Relaxed structures: Na2NiCrF7

One point defect at a time was put into Na2NiCrF7: F vacancy (next to 1 Cr); F vacancy (next to 1 Cr and 1 Ni); Ni-on-Cr antisite. The perfect cell has 44 atoms. Its lattice was held, and the atoms relaxed.

Na2NiCrF7 (Imma), spin-polarized, not the ground state, relaxed in r2SCAN:
{"group": "Imma", "cell": {"a": 7.147, "b": 10.205, "c": 7.395}, "sites": [["Cr", "4b", 0, 0, 0.5], ["F", "4e", 0, 0.25, 0.1421], ["F", "8h", 0, 0.0902, 0.7289], ["F", "16j", 0.1989, 0.1157, 0.4373], ["Na", "4a", 0, 0, 0], ["Na", "4d", 0.25, 0.25, 0.75], ["Ni", "4c", 0.25, 0.25, 0.25]]}

A neutral F vacancy (next to 1 Cr) in Na2NiCrF7 (Imma), 44-atom cell, spin-polarized, not the ground state, relaxed in r2SCAN:
43
Lattice="7.1469 0 0 0 0 -7.3952 0 10.2047 0" pbc="T T T"
Cr 3.573 0.107 -7.312
Na 0 10.041 -7.246
F 2.142 6.393 -7.045
F 5.005 6.393 -7.045
F 2.174 9.201 -6.679
F 4.973 9.201 -6.679
F 0 7.855 -6.254
F 3.573 4.296 -5.772
F 3.573 1.107 -5.654
F 0 4.015 -5.466
Ni 1.791 7.657 -5.513
Ni 5.356 7.657 -5.513
Na 1.94 2.706 -5.356
Na 5.207 2.706 -5.356
F 3.573 7.461 -4.759
F 1.398 6.142 -4.332
F 5.749 6.142 -4.332
F 1.497 8.848 -3.941
F 5.65 8.848 -3.941
Cr 0 5.004 -3.788
Na 3.573 5.31 -3.815
Na 3.573 0.023 -3.627
Cr 0 10.064 -3.604
F 1.39 1.211 -3.41
F 5.756 1.211 -3.41
F 1.476 3.876 -3.323
F 5.671 3.876 -3.323
F 3.573 2.386 -2.704
F 0 5.922 -2.115
Ni 1.791 2.52 -1.92
Ni 5.356 2.52 -1.92
F 3.573 6.085 -1.783
Na 1.757 7.655 -1.815
Na 5.39 7.655 -1.815
F 0 9.054 -1.715
F 3.573 9.31 -1.548
F 0 2.663 -1.158
F 2.191 3.968 -0.577
F 4.956 3.968 -0.577
F 2.114 1.217 -0.466
F 5.033 1.217 -0.466
Na 0 4.894 -0.146
Cr 3.573 5.189 -0.094

A neutral F vacancy (next to 1 Cr) in Na2NiCrF7 (Imma), 44-atom cell, spin-polarized, not the ground state, relaxed in PBEsol:
43
Lattice="7.1432 0 0 0 0 -7.4002 0 10.1948 0" pbc="T T T"
Cr 3.572 0.102 -7.316
Na 0 10.06 -7.278
F 2.143 6.383 -7.04
F 5 6.383 -7.04
F 2.166 9.19 -6.687
F 4.978 9.19 -6.687
F 0 7.83 -6.278
F 3.572 4.288 -5.779
F 3.572 1.103 -5.665
F 0 4.011 -5.463
Ni 1.788 7.65 -5.52
Ni 5.355 7.65 -5.52
Na 1.934 2.708 -5.385
Na 5.209 2.708 -5.385
F 3.572 7.485 -4.752
F 1.401 6.14 -4.336
F 5.742 6.14 -4.336
F 1.48 8.847 -3.959
F 5.663 8.847 -3.959
Cr 0 5.002 -3.792
Na 3.572 5.298 -3.81
Na 3.572 0.017 -3.633
Cr 0 10.053 -3.583
F 1.384 1.2 -3.405
F 5.759 1.2 -3.405
F 1.471 3.872 -3.32
F 5.673 3.872 -3.32
F 3.572 2.391 -2.706
F 0 5.926 -2.127
Ni 1.79 2.519 -1.917
Ni 5.353 2.519 -1.917
F 3.572 6.08 -1.77
Na 1.76 7.641 -1.803
Na 5.383 7.641 -1.803
F 0 9.052 -1.742
F 3.572 9.296 -1.543
F 0 2.635 -1.141
F 2.186 3.962 -0.569
F 4.957 3.962 -0.569
F 2.113 1.211 -0.465
F 5.03 1.211 -0.465
Na 0 4.901 -0.144
Cr 3.572 5.179 -0.088

A neutral F vacancy (next to 1 Cr and 1 Ni) in Na2NiCrF7 (Imma), 44-atom cell, spin-polarized, not the ground state, relaxed in r2SCAN:
43
Lattice="7.1469 0 0 0 0 -7.3952 0 10.2047 0" pbc="T T T"
Cr 3.564 0.072 -7.338
Na 0.032 10.13 -7.168
F 4.942 6.407 -6.997
F 2.11 6.336 -6.927
F 2.212 9.045 -6.827
F 5.014 9.181 -6.765
F 0.032 7.822 -6.284
Na 1.828 2.665 -5.758
F 3.592 4.241 -5.777
F 3.526 1 -5.652
F 7.084 4.154 -5.508
Ni 1.801 7.686 -5.462
Ni 5.39 7.687 -5.52
Na 5.316 2.574 -5.444
F 0.231 1.01 -5.176
F 3.604 7.627 -4.691
F 1.393 6.2 -4.217
F 5.734 6.232 -4.237
F 5.903 8.985 -4.08
F 1.593 9.131 -3.984
Cr 7.11 5.002 -3.782
Na 3.556 5.279 -3.812
Na 3.756 10.128 -3.687
Cr 0.126 0.06 -3.509
F 1.334 3.718 -3.401
F 5.611 3.844 -3.371
F 5.74 1.127 -3.172
F 3.432 2.142 -2.732
F 7.118 5.917 -2.087
Ni 1.619 2.29 -2.034
Ni 5.229 2.535 -1.904
F 3.507 6.111 -1.754
Na 5.394 7.626 -1.793
F 0.062 9.301 -1.842
Na 1.8 7.699 -1.669
F 3.635 9.308 -1.604
F 7.064 2.635 -1.175
F 2.181 3.936 -0.569
F 4.934 4.027 -0.644
F 2.06 1.148 -0.456
F 4.95 1.299 -0.387
Na 0.013 4.837 -0.197
Cr 3.53 5.168 -0.073

A neutral F vacancy (next to 1 Cr and 1 Ni) in Na2NiCrF7 (Imma), 44-atom cell, spin-polarized, not the ground state, relaxed in PBEsol:
43
Lattice="7.1432 0 0 0 0 -7.4002 0 10.1948 0" pbc="T T T"
Cr 3.563 0.042 -7.382
Na 0.028 10.151 -7.197
F 4.977 6.359 -6.965
F 2.146 6.335 -6.881
F 2.195 9.035 -6.836
F 5.017 9.123 -6.825
F 0.04 7.785 -6.298
Na 1.856 2.682 -5.754
F 3.55 0.992 -5.714
F 3.619 4.23 -5.735
F 7.068 4.178 -5.475
Ni 1.805 7.691 -5.458
Ni 5.399 7.68 -5.529
Na 5.32 2.581 -5.399
F 0.252 1.05 -5.182
F 3.613 7.669 -4.69
F 1.398 6.228 -4.186
F 5.732 6.278 -4.197
F 5.918 9.029 -4.153
F 1.577 9.148 -3.999
Cr 7.103 5.03 -3.76
Na 3.554 5.283 -3.78
Na 3.742 10.091 -3.727
Cr 0.116 0.094 -3.53
F 1.318 3.737 -3.38
F 5.593 3.884 -3.335
F 5.719 1.169 -3.238
F 3.378 2.117 -2.776
Ni 1.602 2.255 -2.085
F 7.121 5.936 -2.064
Ni 5.205 2.525 -1.925
F 0.036 9.321 -1.88
F 3.511 6.079 -1.702
Na 5.38 7.616 -1.721
Na 1.784 7.672 -1.679
F 3.612 9.252 -1.629
F 7.075 2.558 -1.24
F 4.924 3.964 -0.606
F 2.072 1.111 -0.523
F 4.959 1.236 -0.466
F 2.163 3.943 -0.47
Na 0.004 4.827 -0.181
Cr 3.54 5.141 -0.025

A neutral Ni-on-Cr antisite in Na2NiCrF7 (Imma), 44-atom cell, spin-polarized, not the ground state, relaxed in r2SCAN:
{"group": "P2/m", "cell": {"a": 7.395, "b": 7.147, "c": 10.205, "beta": 90.0}, "sites": [["Cr", "1b", 0, 0.5, 0], ["Cr", "1f", 0, 0.5, 0.5], ["Cr", "1g", 0.5, 0, 0.5], ["F", "2m", 0.1522, 0, 0.248], ["F", "2m", 0.2654, 0, 0.9065], ["F", "2m", 0.2717, 0, 0.5889], ["F", "2n", 0.2272, 0.5, 0.5917], ["F", "2n", 0.2277, 0.5, 0.91], ["F", "2n", 0.3525, 0.5, 0.2588], ["F", "4o", 0.0666, 0.3027, 0.1157], ["F", "4o", 0.0682, 0.3006, 0.3853], ["F", "4o", 0.4375, 0.1985, 0.3844], ["F", "4o", 0.4416, 0.2076, 0.1194], ["Na", "1a", 0, 0, 0], ["Na", "1c", 0, 0, 0.5], ["Na", "1e", 0.5, 0.5, 0], ["Na", "1h", 0.5, 0.5, 0.5], ["Na", "4o", 0.2669, 0.2456, 0.7577], ["Ni", "1d", 0.5, 0, 0], ["Ni", "4o", 0.2529, 0.2498, 0.2488]]}

A neutral Ni-on-Cr antisite in Na2NiCrF7 (Imma), 44-atom cell, spin-polarized, not the ground state, relaxed in PBEsol:
{"group": "P2/m", "cell": {"a": 7.4, "b": 7.143, "c": 10.195, "beta": 90.0}, "sites": [["Cr", "1b", 0, 0.5, 0], ["Cr", "1f", 0, 0.5, 0.5], ["Cr", "1g", 0.5, 0, 0.5], ["F", "2m", 0.1504, 0, 0.2483], ["F", "2m", 0.2649, 0, 0.9041], ["F", "2m", 0.2735, 0, 0.588], ["F", "2n", 0.2251, 0.5, 0.5915], ["F", "2n", 0.2252, 0.5, 0.9097], ["F", "2n", 0.3565, 0.5, 0.2587], ["F", "4o", 0.0684, 0.3049, 0.115], ["F", "4o", 0.0693, 0.3025, 0.3857], ["F", "4o", 0.4376, 0.1975, 0.3848], ["F", "4o", 0.4408, 0.208, 0.1191], ["Na", "1a", 0, 0, 0], ["Na", "1c", 0, 0, 0.5], ["Na", "1e", 0.5, 0.5, 0], ["Na", "1h", 0.5, 0.5, 0.5], ["Na", "4o", 0.2694, 0.2445, 0.7589], ["Ni", "1d", 0.5, 0, 0], ["Ni", "4o", 0.2537, 0.25, 0.2487]]}
